Monoclinic HfPtP2Cl2 from first principles

HfPtP2Cl2 was modelled from ZrPtAs2Cl2 (P2/m; itself made from PtSe2 by substitution) by replacing As by P, then replacing Zr by Hf.

Method
r2SCAN: meta-GGA DFT (VASP), gave the structure
PBE: plane-wave DFT (VASP), relaxed for itself
MACE-MPA-0: machine-learned potential, relaxed for itself

Computing times, on virtual CPUs of a shared server
Method | k-points | One run
r2SCAN (VASP) | 7×9×7 | not given
r2SCAN (GPAW) | 7×9×7 | 4.2 min on 6 CPUs
PBE (VASP) | 7×9×7 | not given
LAK (VASP) | 7×9×7 | not given
MACE-MPA-0 | n/a | under 1 s on 1 CPU
One run is the wall time to compute the 6-atom cell from scratch, at fixed geometry with those k-points, plus any analysis of its bands, orbitals and charges, which differs between methods.

A machine-learned potential finds that this structure, once disturbed, distorts and gains at least 168 meV per atom. The density of states is a broadened average over interpolated bands, and can be 20% or more from the value at the Fermi level itself. The formation energy's elemental references include orthorhombic P.

Structure
The crystal is monoclinic (P2/m). Its primitive cell in extended XYZ format, in Å:
6
Lattice="5.6894 0 -1.4883 0 3.9363 0 -1.4545 0 5.941" pbc="T T T"
Cl 3.519 0 2.137
Cl 0.716 0 2.315
P 0.257 1.968 5.205
P 3.977 1.968 -0.752
Hf 0 0 0
Pt -0.727 1.968 2.97

Properties
Method | Formation energy (eV/atom) | Volume per atom (Å³) | Density of states at E_F (states/eV per atom)
r2SCAN | −0.578 | 20.75 | 0.24
PBE | −0.454 | 21.09 | 0.30
MACE-MPA-0 | −0.552 | 20.28 | n/a

It has no band gap in r2SCAN.

Stability
At 0 K, MACE-MPA-0 finds it unstable, with imaginary vibration at the zone centre (down to 172i cm⁻¹).